Relaxed structures: TiNbO4

One point defect at a time was put into TiNbO4: O vacancy (next to 3 Ti); Nb vacancy. The perfect cell has 24 atoms. Its lattice was held, and the atoms relaxed.

TiNbO4 (Pmma), spin-polarized, relaxed in r2SCAN:
{"group": "Pmma", "cell": {"a": 3.91, "b": 6.252, "c": 8.936}, "sites": [["Nb", "2e", 0.25, 0, 0.6482], ["O", "2e", 0.25, 0, 0.4174], ["O", "2f", 0.25, 0.5, 0.0861], ["O", "4k", 0.25, 0.2502, 0.7589], ["Ti", "2f", 0.25, 0.5, 0.8729]]}

TiNbO4 (Pmma), spin-polarized, relaxed in PBEsol (doubtful):
{"group": "Pmma", "cell": {"a": 3.887, "b": 6.162, "c": 8.993}, "sites": [["Nb", "2e", 0.25, 0, 0.3535], ["O", "2e", 0.25, 0, 0.5825], ["O", "2f", 0.25, 0.5, 0.9125], ["O", "4k", 0.25, 0.2486, 0.239], ["Ti", "2f", 0.25, 0.5, 0.1247]]}

TiNbO4 (Pmma), spin-polarized, relaxed in r2SCAN+D3(BJ)-ATM:
{"group": "Pmma", "cell": {"a": 3.906, "b": 6.247, "c": 8.909}, "sites": [["Nb", "2e", 0.25, 0, 0.3516], ["O", "2e", 0.25, 0, 0.5828], ["O", "2f", 0.25, 0.5, 0.9135], ["O", "4k", 0.25, 0.2504, 0.2409], ["Ti", "2f", 0.25, 0.5, 0.1271]]}

A neutral O vacancy (next to 3 Ti) in TiNbO4 (Pmma), 24-atom cell, spin-polarized, relaxed in r2SCAN:
{"group": "Fmm2", "cell": {"a": 7.821, "b": 12.503, "c": 17.871}, "sites": [["Nb", "8b", 0.25, 0.25, 0.0506], ["Nb", "8c", 0, 0.2495, 0.1987], ["O", "4a", 0, 0, 0.4188], ["O", "8b", 0.25, 0.25, 0.1658], ["O", "8c", 0, 0.1228, 0.2526], ["O", "8c", 0, 0.129, 0.7567], ["O", "8c", 0, 0.2402, 0.5832], ["O", "8d", 0.2405, 0, 0.8343], ["O", "16e", 0.2324, 0.1248, 0.9948], ["Ti", "4a", 0, 0, 0.3117], ["Ti", "4a", 0, 0, 0.8091], ["Ti", "8d", 0.2488, 0, 0.4394]]}

A neutral O vacancy (next to 3 Ti) in TiNbO4 (Pmma), 24-atom cell, spin-polarized, relaxed in PBEsol (doubtful):
{"group": "Fmm2", "cell": {"a": 7.774, "b": 12.324, "c": 17.986}, "sites": [["Nb", "8b", 0.25, 0.25, 0.0511], ["Nb", "8c", 0, 0.249, 0.1977], ["O", "4a", 0, 0, 0.4199], ["O", "8b", 0.25, 0.25, 0.166], ["O", "8c", 0, 0.124, 0.2549], ["O", "8c", 0, 0.1304, 0.7574], ["O", "8c", 0, 0.2377, 0.5837], ["O", "8d", 0.2421, 0, 0.8329], ["O", "16e", 0.2327, 0.1257, 0.9936], ["Ti", "4a", 0, 0, 0.314], ["Ti", "4a", 0, 0, 0.8096], ["Ti", "8d", 0.2491, 0, 0.438]]}

A neutral O vacancy (next to 3 Ti) in TiNbO4 (Pmma), 24-atom cell, spin-polarized, relaxed in r2SCAN+D3(BJ)-ATM:
{"group": "Fmm2", "cell": {"a": 7.812, "b": 12.494, "c": 17.819}, "sites": [["Nb", "8b", 0.25, 0.25, 0.0505], ["Nb", "8c", 0, 0.2496, 0.1988], ["O", "4a", 0, 0, 0.4192], ["O", "8b", 0.25, 0.25, 0.1659], ["O", "8c", 0, 0.1226, 0.2525], ["O", "8c", 0, 0.1291, 0.7571], ["O", "8c", 0, 0.2394, 0.5831], ["O", "8d", 0.2407, 0, 0.8341], ["O", "16e", 0.2312, 0.1248, 0.9946], ["Ti", "4a", 0, 0, 0.3118], ["Ti", "4a", 0, 0, 0.8092], ["Ti", "8d", 0.2492, 0, 0.4394]]}

A neutral Nb vacancy in TiNbO4 (Pmma), 24-atom cell, spin-polarized, relaxed in r2SCAN:
{"group": "Fmm2", "cell": {"a": 7.821, "b": 12.503, "c": 17.871}, "sites": [["Nb", "4a", 0, 0, 0.5594], ["Nb", "8d", 0.2427, 0, 0.1966], ["O", "4a", 0, 0, 0.1954], ["O", "4a", 0, 0, 0.6771], ["O", "8b", 0.25, 0.25, 0.414], ["O", "8c", 0, 0.122, 0.5025], ["O", "8c", 0, 0.1349, 0.9803], ["O", "8c", 0, 0.2427, 0.3264], ["O", "8d", 0.2402, 0, 0.5914], ["O", "16e", 0.2379, 0.128, 0.7511], ["Ti", "8b", 0.25, 0.25, 0.3073], ["Ti", "8c", 0, 0.2445, 0.4376]]}

A neutral Nb vacancy in TiNbO4 (Pmma), 24-atom cell, spin-polarized, relaxed in PBEsol:
{"group": "Fmm2", "cell": {"a": 7.774, "b": 12.324, "c": 17.986}, "sites": [["Nb", "4a", 0, 0, 0.56], ["Nb", "8d", 0.2433, 0, 0.196], ["O", "4a", 0, 0, 0.1943], ["O", "4a", 0, 0, 0.6769], ["O", "8b", 0.25, 0.25, 0.4145], ["O", "8c", 0, 0.1234, 0.5036], ["O", "8c", 0, 0.132, 0.9782], ["O", "8c", 0, 0.2426, 0.3268], ["O", "8d", 0.241, 0, 0.5914], ["O", "16e", 0.2375, 0.1283, 0.7511], ["Ti", "8b", 0.25, 0.25, 0.3082], ["Ti", "8c", 0, 0.2452, 0.4375]]}

A neutral Nb vacancy in TiNbO4 (Pmma), 24-atom cell, spin-polarized, relaxed in r2SCAN+D3(BJ)-ATM:
{"group": "Fmm2", "cell": {"a": 7.812, "b": 12.494, "c": 17.819}, "sites": [["Nb", "4a", 0, 0, 0.5591], ["Nb", "8d", 0.2427, 0, 0.1964], ["O", "4a", 0, 0, 0.1956], ["O", "4a", 0, 0, 0.6769], ["O", "8b", 0.25, 0.25, 0.4143], ["O", "8c", 0, 0.1223, 0.5023], ["O", "8c", 0, 0.1342, 0.9808], ["O", "8c", 0, 0.2429, 0.3264], ["O", "8d", 0.2407, 0, 0.591], ["O", "16e", 0.2377, 0.1281, 0.751], ["Ti", "8b", 0.25, 0.25, 0.3073], ["Ti", "8c", 0, 0.2451, 0.4378]]}
